Relaxed structures: In5Ga2Sb3As4

In In5Ga2Sb3As4, every Ga atom was replaced by B or Al. Each began in the structure of In5Ga2Sb3As4, and the atoms and the lattice relaxed within its symmetry.

In5B2Sb3As4 (R3m), relaxed in PBEsol:
{"group": "R3m", "cell": {"a": 4.166, "c": 73.22}, "sites": [["As", "3a", 0, 0, 0.2758], ["As", "3a", 0, 0, 0.4298], ["As", "3a", 0, 0, 0.7141], ["As", "3a", 0, 0, 0.8674], ["B", "3a", 0, 0, 0.6023], ["B", "3a", 0, 0, 0.8957], ["In", "3a", 0, 0, 0.0341], ["In", "3a", 0, 0, 0.1875], ["In", "3a", 0, 0, 0.3114], ["In", "3a", 0, 0, 0.4653], ["In", "3a", 0, 0, 0.7499], ["Sb", "3a", 0, 0, 0.1493], ["Sb", "3a", 0, 0, 0.5715], ["Sb", "3a", 0, 0, 0.9959]]}

In5Al2Sb3As4 (R3m), relaxed in r2SCAN:
{"group": "R3m", "cell": {"a": 4.372, "c": 75.22}, "sites": [["Al", "3a", 0, 0, 0.1072], ["Al", "3a", 0, 0, 0.3931], ["As", "3a", 0, 0, 0.1398], ["As", "3a", 0, 0, 0.2852], ["As", "3a", 0, 0, 0.5719], ["As", "3a", 0, 0, 0.7175], ["In", "3a", 0, 0, 0.2499], ["In", "3a", 0, 0, 0.5369], ["In", "3a", 0, 0, 0.6823], ["In", "3a", 0, 0, 0.818], ["In", "3a", 0, 0, 0.9633], ["Sb", "3a", 0, 0, 0.0008], ["Sb", "3a", 0, 0, 0.4287], ["Sb", "3a", 0, 0, 0.8555]]}

In5Al2Sb3As4 (R3m), relaxed in PBEsol:
{"group": "R3m", "cell": {"a": 4.356, "c": 74.898}, "sites": [["Al", "3a", 0, 0, 0.1071], ["Al", "3a", 0, 0, 0.393], ["As", "3a", 0, 0, 0.1399], ["As", "3a", 0, 0, 0.2852], ["As", "3a", 0, 0, 0.5719], ["As", "3a", 0, 0, 0.7176], ["In", "3a", 0, 0, 0.2499], ["In", "3a", 0, 0, 0.5369], ["In", "3a", 0, 0, 0.6823], ["In", "3a", 0, 0, 0.8179], ["In", "3a", 0, 0, 0.9633], ["Sb", "3a", 0, 0, 0.0008], ["Sb", "3a", 0, 0, 0.4286], ["Sb", "3a", 0, 0, 0.8555]]}
